Relaxed structures: PdNiGe

Films of PdNiGe with (001) faces were cut to different thicknesses. Each has the bulk's composition, and bare surfaces. Indices refer to the conventional cell of the ordered crystal (P4/nmm). The in-plane lattice was held at the bulk's, and all atoms relaxed.

The (001) surface of PdNiGe (P4/nmm), 6.2 Å film, relaxed in PBEsol (GPAW):
6
Lattice="3.586 0 0 0 3.586 0 0 0 17.4684" pbc="T T F"
Pd 1.793 0 6.702
Ge 0 1.793 7.112
Ni 0 0 8.734
Ni 1.793 1.793 8.734
Ge 1.793 0 10.357
Pd 0 1.793 10.766

The (001) surface of PdNiGe (P4/nmm), 12.4 Å film, relaxed in PBEsol (GPAW):
12
Lattice="3.586 0 0 0 3.586 0 0 0 23.6751" pbc="T T F"
Pd 1.793 0 6.69
Ge 0 1.793 7.098
Ni 0 0 8.724
Ni 1.793 1.793 8.724
Ge 1.793 0 10.252
Pd 0 1.793 10.968
Pd 1.793 0 12.707
Ge 0 1.793 13.423
Ni 0 0 14.951
Ni 1.793 1.793 14.951
Ge 1.793 0 16.577
Pd 0 1.793 16.985

The (001) surface of PdNiGe (P4/nmm), 18.6 Å film, relaxed in PBEsol (GPAW):
18
Lattice="3.586 0 0 0 3.586 0 0 0 29.8817" pbc="T T F"
Pd 1.793 0 6.683
Ge 0 1.793 7.091
Ni 0 0 8.718
Ni 1.793 1.793 8.718
Ge 1.793 0 10.242
Pd 0 1.793 10.964
Pd 1.793 0 12.703
Ge 0 1.793 13.41
Ni 0 0 14.941
Ni 1.793 1.793 14.941
Ge 1.793 0 16.472
Pd 0 1.793 17.179
Pd 1.793 0 18.917
Ge 0 1.793 19.639
Ni 0 0 21.164
Ni 1.793 1.793 21.164
Ge 1.793 0 22.791
Pd 0 1.793 23.198
